Relaxed structures: NaAgGaAlO4

The Na and Ag atoms of NaAgGaAlO4 were arranged in different patterns on the sites that they share. All patterns used one cell of 24 atoms with 6 of these sites, and the atoms and the lattice relaxed.

NaAgGaAlO4 (I-4), I-4 order with 100% unlike pairs, relaxed in r2SCAN (VASP):
{"group": "I-4", "cell": {"a": 5.025, "c": 8.149}, "sites": [["Ag", "2c", 0, 0.5, 0.25], ["Al", "2d", 0, 0.5, 0.75], ["Ga", "2b", 0, 0, 0.5], ["Na", "2a", 0, 0, 0], ["O", "8g", 0.1606, 0.2607, 0.6266]]}

NaAgGaAlO4 (I-4), I-4 order with 100% unlike pairs, relaxed in PBEsol (VASP):
{"group": "I-4", "cell": {"a": 4.992, "c": 8.235}, "sites": [["Ag", "2c", 0, 0.5, 0.25], ["Al", "2d", 0, 0.5, 0.75], ["Ga", "2b", 0, 0, 0.5], ["Na", "2a", 0, 0, 0], ["O", "8g", 0.1635, 0.2584, 0.6274]]}

NaAgGaAlO4 (C2), relaxed in PBEsol (VASP):
{"group": "C2", "cell": {"a": 7.097, "b": 24.393, "c": 5.003, "beta": 134.79}, "sites": [["Ag", "2a", 0, 0.337, 0], ["Ag", "2a", 0, 0.6658, 0], ["Ag", "2b", 0, 0.4141, 0.5], ["Al", "2b", 0, 0.2496, 0.5], ["Al", "2b", 0, 0.5831, 0.5], ["Al", "2b", 0, 0.9178, 0.5], ["Ga", "2a", 0, 0.1663, 0], ["Ga", "2a", 0, 0.501, 0], ["Ga", "2a", 0, 0.832, 0], ["Na", "2a", 0, 0, 0], ["Na", "2b", 0, 0.084, 0.5], ["Na", "2b", 0, 0.7489, 0.5], ["O", "4c", 0.156, 0.8763, 0.9007], ["O", "4c", 0.1639, 0.2094, 0.9092], ["O", "4c", 0.1668, 0.5431, 0.91], ["O", "4c", 0.2395, 0.959, 0.5759], ["O", "4c", 0.2459, 0.2894, 0.5808], ["O", "4c", 0.2474, 0.6228, 0.584]]}

NaAgGaAlO4 (I-4), I-4 order with 33% unlike pairs, relaxed in r2SCAN (VASP):
{"group": "I-4", "cell": {"a": 5.058, "c": 24.06}, "sites": [["Ag", "2c", 0, 0.5, 0.25], ["Ag", "4e", 0, 0, 0.1676], ["Al", "2d", 0, 0.5, 0.75], ["Al", "4f", 0, 0.5, 0.0812], ["Ga", "2a", 0, 0, 0], ["Ga", "4e", 0, 0, 0.336], ["Na", "2b", 0, 0, 0.5], ["Na", "4f", 0, 0.5, 0.5815], ["O", "8g", 0.1519, 0.257, 0.7083], ["O", "8g", 0.1623, 0.2526, 0.3796], ["O", "8g", 0.1664, 0.2594, 0.0414]]}

NaAgGaAlO4 (I-4), I-4 order with 33% unlike pairs, relaxed in PBEsol (VASP):
{"group": "I-4", "cell": {"a": 5.033, "c": 24.237}, "sites": [["Ag", "2c", 0, 0.5, 0.25], ["Ag", "4e", 0, 0, 0.1684], ["Al", "2d", 0, 0.5, 0.75], ["Al", "4f", 0, 0.5, 0.0821], ["Ga", "2a", 0, 0, 0], ["Ga", "4e", 0, 0, 0.3352], ["Na", "2b", 0, 0, 0.5], ["Na", "4f", 0, 0.5, 0.582], ["O", "8g", 0.1574, 0.2566, 0.7085], ["O", "8g", 0.1651, 0.2522, 0.3785], ["O", "8g", 0.1666, 0.2587, 0.0417]]}
